Computed properties of Cd3SnSe2Te2 (Fmm2)

This crystal was modelled from Pb2SeTe (Pmm2) by replacing 25% of the Pb by Sn in an ordered pattern, then replacing Pb by Cd.

Method
Structure relaxed by r2SCAN in our DFT code. Relaxed separately: PBEsol (our DFT code) and the machine-learned potential MACE-MPA-0.

Computing times, on virtual CPUs of a shared AMD EPYC server
Method | k-points | One run
r2SCAN (our DFT code) | 6×6×6 | 1.7 min on 1 CPU
PBEsol (our DFT code) | 6×6×6 | 64 s on 1 CPU
MGGAC (VASP) | 6×6×6 | not given
M06-SX (VASP) | 4×4×4 | not given
HSE06 (our DFT code) | 6×6×6 | 78 s on 8 CPUs
MACE-MPA-0 | n/a | under 1 s on 1 CPU
One run is the wall time to compute the 8-atom cell from scratch, at fixed geometry with those k-points, plus any analysis of its bands, orbitals and charges, which differs between methods.

A machine-learned potential finds that this structure, once disturbed, distorts and gains at least 11 meV per atom. The density of states is a broadened average over interpolated bands, and can be 20% or more from the value at the Fermi level itself.

Structure
data_Cd3SnSe2Te2
_symmetry_space_group_name_H-M 'Fmm2'
_symmetry_Int_Tables_number 42
_cell_length_a 8.462
_cell_length_b 11.843
_cell_length_c 8.62
_cell_angle_alpha 90
_cell_angle_beta 90
_cell_angle_gamma 90
loop_
_atom_site_label
_atom_site_fract_x
_atom_site_fract_y
_atom_site_fract_z
Se1 0.2583 0 0.2854
Te1 0 0.2595 0.0372
Sn1 0 0 0.0011
Cd1 0 0 0.4828
Cd2 0.25 0.25 0.2819

Stability
At 0 K, r2SCAN finds no imaginary vibration at the zone centre, though MACE-MPA-0 finds it unstable, with imaginary vibration in a supercell of 64 atoms (down to 29i cm⁻¹).

Properties
Property | Method and value
Formation energy (eV/atom) | r2SCAN gives −0.465, PBEsol gives −0.357, MACE-MPA-0 gives −0.378
Volume per atom (Å³) | r2SCAN gives 26.99, PBEsol gives 25.64, MACE-MPA-0 gives 27.73
Bulk modulus (GPa) | PBEsol gives 50
Density of states at E_F (states/eV per atom) | r2SCAN gives 0.14, PBEsol gives 0.19

It has no band gap in r2SCAN. It has none in HSE06 either. r2SCAN+SOC in our DFT code has no result, as its electronic state failed the program's own checks.